Relaxed structures: La2AgSi

The outermost plane of Ag on both faces of a (010) film of La2AgSi was replaced by Li, Cu or Au. The film has 16 atoms in its cell. They relaxed, at the in-plane lattice that an earlier step gave it.

A (010) film of La2AgSi, about 9 Å thick (on the ordered crystal's own axes), relaxed in PBEsol:
16
Lattice="8.3105 -0.0002 0 -2.2643 5.7566 0 0 0 19.5894" pbc="T T F"
La 3.341 0.894 6.497
La 6.143 3.957 6.534
Ag 1.13 3.464 6.562
Si 6.341 0.699 6.665
Si -0.172 4.896 8.626
La 0.078 1.54 8.743
Ag 5.254 1.966 8.718
La 3.093 4.454 8.85
La 2.953 1.303 10.739
La 5.968 4.216 10.846
Ag 0.792 3.79 10.872
Si 6.218 0.861 10.964
Si -0.295 5.057 12.925
Ag 4.916 2.292 13.027
La -0.097 1.799 13.056
La 2.705 4.862 13.093

A (010) film of La2AgSi, about 9 Å thick (on the ordered crystal's own axes), relaxed in r2SCAN:
16
Lattice="8.3105 -0.0002 0 -2.2643 5.7566 0 0 0 19.5894" pbc="T T F"
La 3.337 0.847 6.348
Ag 1.134 3.419 6.371
La 6.15 3.966 6.432
Si 6.324 0.701 6.577
Si -0.2 4.939 8.599
La 0.054 1.568 8.69
Ag 5.204 2.003 8.67
La 3.056 4.473 8.781
La 2.991 1.283 10.809
Ag 0.842 3.753 10.92
La 5.993 4.188 10.899
Si 6.246 0.817 10.991
Si -0.277 5.055 13.012
La -0.104 1.791 13.158
Ag 4.912 2.337 13.218
La 2.71 4.91 13.242

A (010) film of La2AgSi, about 9 Å thick (on the ordered crystal's own axes), with Li for the outermost Ag, relaxed in PBEsol:
16
Lattice="8.3105 -0.0002 0 -2.2643 5.7566 0 0 0 19.5963" pbc="T T F"
Li 0.549 2.9 6.339
La 5.892 4.168 6.541
La 3.547 0.775 6.56
Si 6.52 1.037 6.668
Si -0.073 4.642 8.449
Ag 5.26 2.027 8.736
La 0.087 1.38 9.002
La 3.08 4.565 8.956
La 2.966 1.192 10.64
La 5.959 4.376 10.594
Ag 0.786 3.729 10.86
Si 6.12 1.114 11.147
Si -0.474 4.719 12.928
La 2.5 4.981 13.036
La 0.154 1.588 13.055
Li 5.497 2.857 13.257

A (010) film of La2AgSi, about 9 Å thick (on the ordered crystal's own axes), with Li for the outermost Ag, relaxed in r2SCAN:
16
Lattice="8.3105 -0.0002 0 -2.2643 5.7566 0 0 0 19.5963" pbc="T T F"
Li 0.511 2.867 6.233
La 3.544 0.728 6.389
La 5.879 4.186 6.44
Si 6.507 1.051 6.577
Si -0.093 4.691 8.383
Ag 5.187 2.044 8.662
La 3.076 4.578 8.935
La 0.057 1.427 8.959
La 5.99 4.329 10.637
La 2.97 1.178 10.662
Ag 0.859 3.712 10.934
Si 6.139 1.066 11.213
Si -0.461 4.705 13.019
La 0.167 1.57 13.156
La 2.502 5.028 13.208
Li 5.535 2.89 13.363

A (010) film of La2AgSi, about 9 Å thick (on the ordered crystal's own axes), with Cu for the outermost Ag, relaxed in PBEsol:
16
Lattice="8.3105 -0.0002 0 -2.2643 5.7566 0 0 0 19.5963" pbc="T T F"
La 3.269 0.99 6.545
La 6.174 3.936 6.531
Si 6.309 0.691 6.645
Cu 0.999 3.637 6.872
Si -0.172 4.896 8.637
La 0.075 1.541 8.723
Ag 5.25 1.969 8.717
La 3.082 4.464 8.825
La 2.965 1.292 10.772
Ag 0.797 3.787 10.879
La 5.971 4.215 10.874
Si 6.218 0.861 10.96
Cu 5.048 2.119 12.724
Si -0.262 5.065 12.951
La -0.128 1.82 13.065
La 2.777 4.766 13.052

A (010) film of La2AgSi, about 9 Å thick (on the ordered crystal's own axes), with Cu for the outermost Ag, relaxed in r2SCAN:
16
Lattice="8.3105 -0.0002 0 -2.2643 5.7566 0 0 0 19.5963" pbc="T T F"
La 3.238 1.013 6.404
La 6.178 3.944 6.405
Si 6.286 0.693 6.551
Cu 0.957 3.67 6.767
Si -0.196 4.929 8.578
La 0.041 1.561 8.678
Ag 5.198 2.015 8.666
La 3.044 4.498 8.766
La 3.002 1.258 10.83
Ag 0.848 3.741 10.931
La 6.006 4.195 10.918
Si 6.242 0.827 11.019
Cu 5.089 2.086 12.829
Si -0.239 5.063 13.045
La -0.132 1.813 13.191
La 2.808 4.743 13.192

A (010) film of La2AgSi, about 9 Å thick (on the ordered crystal's own axes), with Au for the outermost Ag, relaxed in PBEsol:
16
Lattice="8.3105 -0.0002 0 -2.2643 5.7566 0 0 0 19.5963" pbc="T T F"
La 3.286 0.902 6.491
La 6.223 3.942 6.539
Si 6.327 0.677 6.644
Au 1.132 3.478 6.633
La 0.067 1.575 8.708
Ag 5.228 1.968 8.698
Si -0.197 4.947 8.687
La 3.059 4.453 8.785
La 2.987 1.303 10.811
Si 6.243 0.809 10.91
Ag 0.818 3.789 10.898
La 5.979 4.181 10.888
Au 4.915 2.278 12.964
Si -0.281 5.079 12.952
La -0.177 1.815 13.058
La 2.761 4.855 13.105

A (010) film of La2AgSi, about 9 Å thick (on the ordered crystal's own axes), with Au for the outermost Ag, relaxed in r2SCAN:
16
Lattice="8.3105 -0.0002 0 -2.2643 5.7566 0 0 0 19.5963" pbc="T T F"
La 3.259 0.863 6.334
Au 1.129 3.443 6.422
La 6.216 3.969 6.448
Si 6.295 0.694 6.533
La 0.027 1.633 8.638
Ag 5.159 2.011 8.648
La 2.996 4.486 8.676
Si -0.246 5.022 8.684
Si 6.292 0.734 10.912
La 3.05 1.27 10.921
Ag 0.888 3.745 10.948
La 6.02 4.123 10.959
La -0.17 1.788 13.148
Si -0.248 5.063 13.063
Au 4.918 2.313 13.175
La 2.787 4.894 13.262
